Computed properties of LaMn2O6 (P-31m)

LaMn2O6 was derived from YMn2O6 (P-31m) by replacing Y by La.

Structure relaxed by PBEsol in a DFT program. Relaxed separately: the hybrid HSE06, the machine-learned potential SevenNet-0 and r2SCAN.

Computing times, on virtual CPUs of a shared AMD EPYC server
Method | k-points | One run
PBEsol | 8×8×7 | 58 s on 1 CPU
r2SCAN | 8×8×7 | 79 s on 1 CPU
HSE06 | 8×8×7 | 1.7 min on 16 CPUs
SevenNet-0 | n/a | under 1 s on 1 CPU
PBEsol+DMFT (w2dynamics) | 10×10×10 | not given
One run is the wall time to compute the 9-atom cell from scratch, at fixed geometry with those k-points, plus any analysis of its bands, orbitals and charges, which differs between methods. DMFT's k-points and times are for primitive cells, which can have fewer atoms, and one run covers its bands and all the iterations of its loop.

The formation energy's elemental references include antiferromagnetic fcc Mn. HSE06 tends to make a metal's bands too wide and its moments too large, so a GGA is often nearer to measurement. The density of states is a broadened average over interpolated bands, and can be 20% or more from the value at the Fermi level itself. Bulk LaMn2O6 was computed with parallel spins. At its relaxed geometry under PBEsol, the lower of two antiparallel starts ends about 15 meV per magnetic atom higher, and no other order was tried.

Formation energy (eV/atom): PBEsol gives −2.221, HSE06 gives −2.014, r2SCAN gives −2.417
Spin moment per atom (μB): PBEsol gives 0.56, HSE06 gives 0.56, r2SCAN gives 0.56
Volume per atom (Å³): PBEsol gives 11.89, HSE06 gives 12.06, SevenNet-0 gives 12.62, r2SCAN gives 12.10
Bulk modulus (GPa): PBEsol gives 156, SevenNet-0 gives 120, r2SCAN gives 156
Density of states at E_F (states/eV per atom): PBEsol gives 0.45, HSE06 gives 0.39, r2SCAN gives 0.45
Shear modulus (GPa): PBEsol gives 50, SevenNet-0 gives 43, r2SCAN gives 49

It has no band gap in PBEsol, and the states at the Fermi level are mainly O p and Mn d. It has none in HSE06 either. Dynamical mean-field theory (PBEsol+DMFT in w2dynamics; U = 6.8 eV and J = 0.76 eV on Mn d; a static U of 8 eV on O p; no 4f states) describes the paramagnet at 600 K. Such results depend on U and J, and some true Mott insulators stay metals. The paramagnet is a metal whose carriers scatter strongly off the large moments of Mn, so no mass enhancement is given. It has unscreened d moments of up to 2.5 μB.

At 0 K, PBEsol finds no imaginary vibration at the zone centre.

The crystal is trigonal (P-31m). Its primitive cell in fractional coordinates:
a, b, c = 4.908, 4.908, 5.127 Å; α, β, γ = 90°, 90°, 120°
O 0.3815 0 0.2958
O 0.6185 0 0.7042
O 0 0.3815 0.2958
O 0 0.6185 0.7042
O 0.6185 0.6185 0.2958
O 0.3815 0.3815 0.7042
Mn 0.3333 0.6667 0.5
Mn 0.6667 0.3333 0.5
La 0 0 0